Relaxed structures: NaPbSb

In NaPbSb, every Pb atom was replaced by Mg or Zn. Each began in the structure of NaPbSb, and the atoms and the lattice relaxed within its symmetry.

NaPbSb (F-43m), relaxed in PBEsol (VASP):
{"group": "F-43m", "cell": {"a": 7.387}, "sites": [["Na", "4a", 0, 0, 0], ["Pb", "4b", 0, 0, 0.5], ["Sb", "4c", 0.25, 0.25, 0.25]]}

NaPbSb (F-43m), relaxed in BEEF-vdW (VASP):
{"group": "F-43m", "cell": {"a": 7.569}, "sites": [["Na", "4a", 0, 0, 0], ["Pb", "4b", 0, 0, 0.5], ["Sb", "4c", 0.25, 0.25, 0.25]]}

NaPbSb (F-43m), relaxed in WC (ABINIT):
{"group": "F-43m", "cell": {"a": 7.401}, "sites": [["Na", "4a", 0, 0, 0], ["Pb", "4b", 0, 0, 0.5], ["Sb", "4c", 0.25, 0.25, 0.25]]}

NaPbSb (F-43m), relaxed in r2SCAN+D3(BJ) (GPAW):
{"group": "F-43m", "cell": {"a": 7.407}, "sites": [["Na", "4a", 0, 0, 0], ["Pb", "4b", 0, 0, 0.5], ["Sb", "4c", 0.25, 0.25, 0.25]]}

NaMgSb (F-43m), relaxed in PBEsol (VASP):
{"group": "F-43m", "cell": {"a": 6.92}, "sites": [["Mg", "4b", 0, 0, 0.5], ["Na", "4a", 0, 0, 0], ["Sb", "4c", 0.25, 0.25, 0.25]]}

NaMgSb (F-43m), relaxed in BEEF-vdW (VASP):
{"group": "F-43m", "cell": {"a": 7.019}, "sites": [["Mg", "4b", 0, 0, 0.5], ["Na", "4a", 0, 0, 0], ["Sb", "4c", 0.25, 0.25, 0.25]]}

NaMgSb (F-43m), relaxed in WC (ABINIT):
{"group": "F-43m", "cell": {"a": 6.932}, "sites": [["Mg", "4b", 0, 0, 0.5], ["Na", "4a", 0, 0, 0], ["Sb", "4c", 0.25, 0.25, 0.25]]}

NaMgSb (F-43m), relaxed in r2SCAN+D3(BJ) (GPAW):
{"group": "F-43m", "cell": {"a": 6.889}, "sites": [["Mg", "4b", 0, 0, 0.5], ["Na", "4a", 0, 0, 0], ["Sb", "4c", 0.25, 0.25, 0.25]]}

NaZnSb (F-43m), relaxed in PBEsol (VASP):
{"group": "F-43m", "cell": {"a": 6.638}, "sites": [["Na", "4a", 0, 0, 0], ["Sb", "4c", 0.25, 0.25, 0.25], ["Zn", "4b", 0, 0, 0.5]]}

NaZnSb (F-43m), relaxed in BEEF-vdW (VASP):
{"group": "F-43m", "cell": {"a": 6.824}, "sites": [["Na", "4a", 0, 0, 0], ["Sb", "4c", 0.25, 0.25, 0.25], ["Zn", "4b", 0, 0, 0.5]]}

NaZnSb (F-43m), relaxed in WC (ABINIT):
{"group": "F-43m", "cell": {"a": 6.654}, "sites": [["Na", "4a", 0, 0, 0], ["Sb", "4c", 0.25, 0.25, 0.25], ["Zn", "4b", 0, 0, 0.5]]}

NaZnSb (F-43m), relaxed in r2SCAN+D3(BJ) (GPAW):
{"group": "F-43m", "cell": {"a": 6.617}, "sites": [["Na", "4a", 0, 0, 0], ["Sb", "4c", 0.25, 0.25, 0.25], ["Zn", "4b", 0, 0, 0.5]]}
